Relaxed structures: GaAl4As2Sb3

Biaxial strain was applied to GaAl4As2Sb3 in the (001) plane. Positive strain is tensile. Indices refer to the conventional cell of the ordered crystal (I-4m2). The atoms and the rest of the lattice relaxed, so that the only stress is the imposed one.

GaAl4As2Sb3 (I-4m2), relaxed in PBEsol (VASP):
{"group": "I-4m2", "cell": {"a": 4.228, "c": 29.789}, "sites": [["Al", "4e", 0, 0, 0.0904], ["Al", "4e", 0, 0, 0.3033], ["As", "4f", 0, 0.5, 0.5454], ["Ga", "2b", 0, 0, 0.5], ["Sb", "2d", 0, 0.5, 0.75], ["Sb", "4f", 0, 0.5, 0.1436]]}

GaAl4As2Sb3 (I-4m2), relaxed in r2SCAN+D4 (VASP):
{"group": "I-4m2", "cell": {"a": 4.219, "c": 29.736}, "sites": [["Al", "4e", 0, 0, 0.0904], ["Al", "4e", 0, 0, 0.3033], ["As", "4f", 0, 0.5, 0.5455], ["Ga", "2b", 0, 0, 0.5], ["Sb", "2d", 0, 0.5, 0.75], ["Sb", "4f", 0, 0.5, 0.1435]]}

GaAl4As2Sb3 (I-4m2), -0.5% biaxial strain in the (001) plane, relaxed in HSE06 (VASP):
{"group": "I-4m2", "cell": {"a": 4.203, "c": 30.003}, "sites": [["Al", "4e", 0, 0, 0.0909], ["Al", "4e", 0, 0, 0.3031], ["As", "4f", 0, 0.5, 0.5457], ["Ga", "2b", 0, 0, 0.5], ["Sb", "2d", 0, 0.5, 0.75], ["Sb", "4f", 0, 0.5, 0.1439]]}

GaAl4As2Sb3 (I-4m2), -0.5% biaxial strain in the (001) plane, relaxed in PBEsol (VASP):
{"group": "I-4m2", "cell": {"a": 4.207, "c": 29.937}, "sites": [["Al", "4e", 0, 0, 0.0905], ["Al", "4e", 0, 0, 0.3032], ["As", "4f", 0, 0.5, 0.5454], ["Ga", "2b", 0, 0, 0.5], ["Sb", "2d", 0, 0.5, 0.75], ["Sb", "4f", 0, 0.5, 0.1437]]}

GaAl4As2Sb3 (I-4m2), -0.5% biaxial strain in the (001) plane, relaxed in r2SCAN (VASP):
{"group": "I-4m2", "cell": {"a": 4.212, "c": 29.994}, "sites": [["Al", "4e", 0, 0, 0.0905], ["Al", "4e", 0, 0, 0.3032], ["As", "4f", 0, 0.5, 0.5455], ["Ga", "2b", 0, 0, 0.5], ["Sb", "2d", 0, 0.5, 0.75], ["Sb", "4f", 0, 0.5, 0.1437]]}

GaAl4As2Sb3 (I-4m2), -0.5% biaxial strain in the (001) plane, relaxed in r2SCAN+D4 (VASP):
{"group": "I-4m2", "cell": {"a": 4.198, "c": 29.878}, "sites": [["Al", "4e", 0, 0, 0.0904], ["Al", "4e", 0, 0, 0.3033], ["As", "4f", 0, 0.5, 0.5455], ["Ga", "2b", 0, 0, 0.5], ["Sb", "2d", 0, 0.5, 0.75], ["Sb", "4f", 0, 0.5, 0.1436]]}

GaAl4As2Sb3 (I-4m2), -1% biaxial strain in the (001) plane, relaxed in HSE06 (VASP):
{"group": "I-4m2", "cell": {"a": 4.182, "c": 30.14}, "sites": [["Al", "4e", 0, 0, 0.0909], ["Al", "4e", 0, 0, 0.3031], ["As", "4f", 0, 0.5, 0.5457], ["Ga", "2b", 0, 0, 0.5], ["Sb", "2d", 0, 0.5, 0.75], ["Sb", "4f", 0, 0.5, 0.1439]]}

GaAl4As2Sb3 (I-4m2), -1% biaxial strain in the (001) plane, relaxed in PBEsol (VASP):
{"group": "I-4m2", "cell": {"a": 4.186, "c": 30.085}, "sites": [["Al", "4e", 0, 0, 0.0905], ["Al", "4e", 0, 0, 0.3032], ["As", "4f", 0, 0.5, 0.5454], ["Ga", "2b", 0, 0, 0.5], ["Sb", "2d", 0, 0.5, 0.75], ["Sb", "4f", 0, 0.5, 0.1437]]}

GaAl4As2Sb3 (I-4m2), -1% biaxial strain in the (001) plane, relaxed in r2SCAN (VASP):
{"group": "I-4m2", "cell": {"a": 4.191, "c": 30.133}, "sites": [["Al", "4e", 0, 0, 0.0906], ["Al", "4e", 0, 0, 0.3032], ["As", "4f", 0, 0.5, 0.5455], ["Ga", "2b", 0, 0, 0.5], ["Sb", "2d", 0, 0.5, 0.75], ["Sb", "4f", 0, 0.5, 0.1437]]}

GaAl4As2Sb3 (I-4m2), -1% biaxial strain in the (001) plane, relaxed in r2SCAN+D4 (VASP):
{"group": "I-4m2", "cell": {"a": 4.177, "c": 30.019}, "sites": [["Al", "4e", 0, 0, 0.0905], ["Al", "4e", 0, 0, 0.3032], ["As", "4f", 0, 0.5, 0.5455], ["Ga", "2b", 0, 0, 0.5], ["Sb", "2d", 0, 0.5, 0.75], ["Sb", "4f", 0, 0.5, 0.1436]]}

GaAl4As2Sb3 (I-4m2), -1.5% biaxial strain in the (001) plane, relaxed in HSE06 (VASP):
{"group": "I-4m2", "cell": {"a": 4.161, "c": 30.278}, "sites": [["Al", "4e", 0, 0, 0.0909], ["Al", "4e", 0, 0, 0.3031], ["As", "4f", 0, 0.5, 0.5457], ["Ga", "2b", 0, 0, 0.5], ["Sb", "2d", 0, 0.5, 0.75], ["Sb", "4f", 0, 0.5, 0.144]]}

GaAl4As2Sb3 (I-4m2), -1.5% biaxial strain in the (001) plane, relaxed in PBEsol (VASP):
{"group": "I-4m2", "cell": {"a": 4.165, "c": 30.231}, "sites": [["Al", "4e", 0, 0, 0.0906], ["Al", "4e", 0, 0, 0.3032], ["As", "4f", 0, 0.5, 0.5454], ["Ga", "2b", 0, 0, 0.5], ["Sb", "2d", 0, 0.5, 0.75], ["Sb", "4f", 0, 0.5, 0.1437]]}

GaAl4As2Sb3 (I-4m2), -1.5% biaxial strain in the (001) plane, relaxed in r2SCAN (VASP):
{"group": "I-4m2", "cell": {"a": 4.17, "c": 30.271}, "sites": [["Al", "4e", 0, 0, 0.0906], ["Al", "4e", 0, 0, 0.3032], ["As", "4f", 0, 0.5, 0.5456], ["Ga", "2b", 0, 0, 0.5], ["Sb", "2d", 0, 0.5, 0.75], ["Sb", "4f", 0, 0.5, 0.1437]]}

GaAl4As2Sb3 (I-4m2), -1.5% biaxial strain in the (001) plane, relaxed in r2SCAN+D4 (VASP):
{"group": "I-4m2", "cell": {"a": 4.156, "c": 30.16}, "sites": [["Al", "4e", 0, 0, 0.0905], ["Al", "4e", 0, 0, 0.3032], ["As", "4f", 0, 0.5, 0.5455], ["Ga", "2b", 0, 0, 0.5], ["Sb", "2d", 0, 0.5, 0.75], ["Sb", "4f", 0, 0.5, 0.1437]]}

GaAl4As2Sb3 (I-4m2), -1.5% biaxial strain in the (001) plane, other dimensions held, relaxed in HSE06 (VASP):
{"group": "I-4m2", "cell": {"a": 4.161, "c": 29.866}, "sites": [["Al", "4e", 0, 0, 0.0907], ["Al", "4e", 0, 0, 0.3031], ["As", "4f", 0, 0.5, 0.5456], ["Ga", "2b", 0, 0, 0.5], ["Sb", "2d", 0, 0.5, 0.75], ["Sb", "4f", 0, 0.5, 0.1438]]}

GaAl4As2Sb3 (I-4m2), -1.5% biaxial strain in the (001) plane, other dimensions held, relaxed in PBEsol (VASP):
{"group": "I-4m2", "cell": {"a": 4.165, "c": 29.788}, "sites": [["Al", "4e", 0, 0, 0.0904], ["Al", "4e", 0, 0, 0.3033], ["As", "4f", 0, 0.5, 0.5453], ["Ga", "2b", 0, 0, 0.5], ["Sb", "2d", 0, 0.5, 0.75], ["Sb", "4f", 0, 0.5, 0.1436]]}

GaAl4As2Sb3 (I-4m2), -1.5% biaxial strain in the (001) plane, other dimensions held, relaxed in r2SCAN (VASP):
{"group": "I-4m2", "cell": {"a": 4.17, "c": 29.855}, "sites": [["Al", "4e", 0, 0, 0.0904], ["Al", "4e", 0, 0, 0.3032], ["As", "4f", 0, 0.5, 0.5455], ["Ga", "2b", 0, 0, 0.5], ["Sb", "2d", 0, 0.5, 0.75], ["Sb", "4f", 0, 0.5, 0.1436]]}

GaAl4As2Sb3 (I-4m2), -1.5% biaxial strain in the (001) plane, other dimensions held, relaxed in r2SCAN+D4 (VASP):
{"group": "I-4m2", "cell": {"a": 4.156, "c": 29.737}, "sites": [["Al", "4e", 0, 0, 0.0903], ["Al", "4e", 0, 0, 0.3033], ["As", "4f", 0, 0.5, 0.5454], ["Ga", "2b", 0, 0, 0.5], ["Sb", "2d", 0, 0.5, 0.75], ["Sb", "4f", 0, 0.5, 0.1435]]}
